Tetragonal Al4P3As from first principles

The starting structure is that of AlP (F-43m), with 1/4 of the P replaced by As in one ordered arrangement.

We optimised the atoms and lattice with plane-wave PBE in VASP, keeping the symmetry. We then ran G0W0@PBEsol (VASP) and LDA+SOC (GPAW) on the result.

Computing times, on virtual CPUs of a shared server
Method | k-points | One run
PBE (VASP) | 6×6×2 | not given
LDA+SOC (GPAW) | 6×6×2 | 35 s on 2 CPUs
mBJ (VASP) | 6×6×2 | not given
HSE06@PBE (GPAW) | 3×3×1 | 18 s on 1 CPU
G0W0@PBEsol (VASP) | 3×3×1 | not given
One run is the wall time to compute the 8-atom cell from scratch, at fixed geometry with those k-points, plus any analysis of its bands, orbitals and charges, which differs between methods.

The G0W0@PBEsol k-mesh misses a band edge, which was reached by a step of 0.70 eV along the PBE bands. The formation energy's elemental references include orthorhombic P.

Property | Method and value
Band gap (eV) | PBE gives 1.42, G0W0@PBEsol gives 2.08, LDA+SOC gives 1.24
Formation energy (eV/atom) | PBE gives −0.589
Volume per atom (Å³) | PBE gives 21.50
Mean static permittivity | PBE gives 10.7
Bulk modulus (GPa) | PBE gives 79

In PBE the gap is indirect; the valence edge is mainly P p and As p; the conduction edge is mainly Al p, As s and P s.

At 0 K, PBE finds no imaginary vibration at the zone centre.

data_Al4P3As
_symmetry_space_group_name_H-M 'P-4m2'
_symmetry_Int_Tables_number 115
_cell_length_a 3.934
_cell_length_b 3.934
_cell_length_c 11.11
_cell_angle_alpha 90
_cell_angle_beta 90
_cell_angle_gamma 90
loop_
_atom_site_label
_atom_site_fract_x
_atom_site_fract_y
_atom_site_fract_z
Al1 0 0.5 0.1225
Al2 0.5 0 0.3679
P1 0 0 0
P2 0.5 0.5 0.2452
As1 0 0 0.5